Relaxed structures: MgSiO3

Films of MgSiO3 with (100) faces were cut to different thicknesses. Each has the bulk's composition, and bare surfaces. Indices refer to the conventional cell of the ordered crystal (Pnma). The in-plane lattice was held at the bulk's, and all atoms relaxed.

The (100) surface of MgSiO3 (Pnma), 4.9 Å film, relaxed in PBEsol (VASP):
20
Lattice="6.9171 0 0 0 4.7886 0 0 0 17.4607" pbc="T T F"
O 3.555 1.342 6.593
O 6.82 1.342 6.593
Mg 1.729 2.182 7.067
Mg 5.188 2.444 7.206
O 5.188 4.46 7.481
Si 3.502 0.185 7.78
Si 6.874 0.185 7.78
O 1.729 0.405 7.937
O 0.305 3.305 8.138
O 3.154 3.305 8.138
O 3.763 0.91 9.323
O 6.613 0.91 9.323
O 5.188 2.799 9.524
Si 0.043 2.579 9.681
Si 3.415 2.579 9.681
O 1.729 2.066 9.98
Mg 1.729 0.05 10.255
Mg 5.188 4.576 10.394
O 0.097 3.736 10.868
O 3.362 3.736 10.868

The (100) surface of MgSiO3 (Pnma), 7.4 Å film, relaxed in PBEsol (VASP):
30
Lattice="6.9171 0 0 0 4.7886 0 0 0 19.9327" pbc="T T F"
O 3.573 1.34 6.537
O 6.803 1.34 6.537
Mg 5.188 2.338 7.092
Mg 1.729 2.204 7.22
O 5.188 4.3 7.284
Si 3.549 0.097 7.641
Si 6.827 0.097 7.641
O 1.729 0.259 7.645
O 0.271 3.296 8.34
O 3.188 3.296 8.34
O 3.823 0.905 9.105
O 6.553 0.905 9.105
Mg 1.729 4.733 9.645
O 1.729 1.932 9.973
Si 0 2.394 9.966
Si 3.459 2.394 9.966
O 5.188 2.857 9.96
Mg 5.188 0.055 10.287
O 0.364 3.884 10.828
O 3.094 3.884 10.828
O 3.73 1.493 11.593
O 6.646 1.493 11.593
O 5.188 4.53 12.287
Si 0.09 4.692 12.291
Si 3.368 4.692 12.291
O 1.729 0.489 12.649
Mg 5.188 2.585 12.712
Mg 1.729 2.45 12.84
O 0.115 3.448 13.396
O 3.344 3.448 13.396

The (100) surface of MgSiO3 (Pnma), 9.9 Å film, relaxed in PBEsol (VASP):
40
Lattice="6.9171 0 0 0 4.7886 0 0 0 22.4047" pbc="T T F"
O 3.552 1.335 6.52
O 6.824 1.335 6.52
Mg 5.188 2.346 7.014
Mg 1.729 2.207 7.203
O 5.188 4.314 7.268
Si 3.546 0.117 7.661
Si 6.829 0.117 7.661
O 1.729 0.304 7.746
O 0.272 3.304 8.322
O 3.186 3.304 8.322
O 3.841 0.932 9.101
O 6.534 0.932 9.101
Mg 1.729 0.015 9.782
Si 3.513 2.464 9.902
Si 6.862 2.464 9.902
O 5.188 2.944 9.881
O 1.729 1.997 10.016
Mg 5.188 0.109 10.392
O 0.346 3.884 10.91
O 3.113 3.884 10.91
O 3.804 1.49 11.495
O 6.571 1.49 11.495
Mg 1.729 2.503 12.012
O 5.188 4.391 12.389
Si 0.055 0.07 12.502
Si 3.404 0.07 12.502
O 1.729 0.55 12.524
Mg 5.188 2.409 12.623
O 0.383 3.326 13.304
O 3.076 3.326 13.304
O 3.731 0.91 14.083
O 6.645 0.91 14.083
Si 0.088 2.511 14.744
Si 3.371 2.511 14.744
O 5.188 2.698 14.659
O 1.729 1.919 15.137
Mg 5.188 4.601 15.202
Mg 1.729 4.74 15.391
O 0.093 3.73 15.885
O 3.366 3.73 15.885
